Relaxed structures: Si3CGe2

One point defect at a time was put into Si3CGe2: Si-on-C antisite; Ge-on-Si antisite (next to 4 Ge); C interstitial. The perfect cell has 24 atoms. Its lattice was held, and the atoms relaxed.

A neutral Si-on-C antisite in Si3CGe2 (P3m1), 24-atom cell, relaxed in LDA (GPAW):
{"group": "P3m1", "cell": {"a": 7.228, "c": 9.044}, "sites": [["C", "3d", 0.0189, 0.5094, 0.7506], ["Ge", "1b", "1/3", "2/3", 0.0633], ["Ge", "1c", "2/3", "1/3", 0.4484], ["Ge", "3d", 0.1706, 0.3412, 0.4289], ["Ge", "3d", 0.3475, 0.1737, 0.076], ["Si", "1a", 0, 0, 0.0014], ["Si", "1a", 0, 0, 0.7507], ["Si", "1b", "1/3", "2/3", 0.3158], ["Si", "1c", "2/3", "1/3", 0.7056], ["Si", "3d", 0.0018, 0.5009, 0.9582], ["Si", "3d", 0.1862, 0.3724, 0.6891], ["Si", "3d", 0.3406, 0.1703, 0.3355]]}

A neutral Ge-on-Si antisite (next to 4 Ge) in Si3CGe2 (P3m1), 24-atom cell, relaxed in LDA (GPAW):
{"group": "P3m1", "cell": {"a": 7.228, "c": 9.044}, "sites": [["C", "1c", "2/3", "1/3", 0.7553], ["C", "3d", 0.1676, 0.3352, 0.7537], ["Ge", "1a", 0, 0, 0.0656], ["Ge", "1a", 0, 0, 0.3291], ["Ge", "1b", "1/3", "2/3", 0.4354], ["Ge", "3d", 0.3379, 0.169, 0.4368], ["Ge", "3d", 0.5, 0, 0.0704], ["Si", "1b", "1/3", "2/3", 0.6965], ["Si", "1c", "2/3", "1/3", 0.964], ["Si", "3d", 0.0005, 0.5002, 0.3301], ["Si", "3d", 0.1674, 0.3348, 0.9624], ["Si", "3d", 0.3346, 0.1673, 0.698]]}

A neutral C interstitial in Si3CGe2 (P3m1), 24-atom cell, relaxed in LDA (GPAW):
25
Lattice="3.6138 -6.2593 0 -7.2276 0 0 0 0 -9.0439" pbc="T T T"
Si -1.755 -3.684 -8.756
Si -5.395 -3.044 -8.731
Si -3.521 -0.198 -8.682
Si -0.164 -0.007 -8.663
C -2.282 -3.524 -7.016
C 3.275 -6 -6.848
C -5.338 -3.005 -6.846
C -3.518 -0.303 -6.837
C -1.35 -2.557 -6.59
Si -3.87 -4.189 -6.354
Si 0.156 -3.629 -6.351
Si -5.043 -1.196 -6.243
Si -1.77 -0.773 -6.19
Ge -3.632 -4.147 -3.987
Ge -0.046 -4.06 -4.008
Ge -5.413 -1.124 -3.929
Ge -1.798 -0.863 -3.844
Si -1.812 -5.256 -3.12
Si -3.539 -2.084 -2.985
Si 1.747 -5.031 -2.939
Si -0.052 -2.031 -2.898
Ge -1.812 -5.711 -0.795
Ge -3.425 -2.284 -0.654
Ge 1.714 -5.133 -0.624
Ge -0.143 -2.149 -0.503
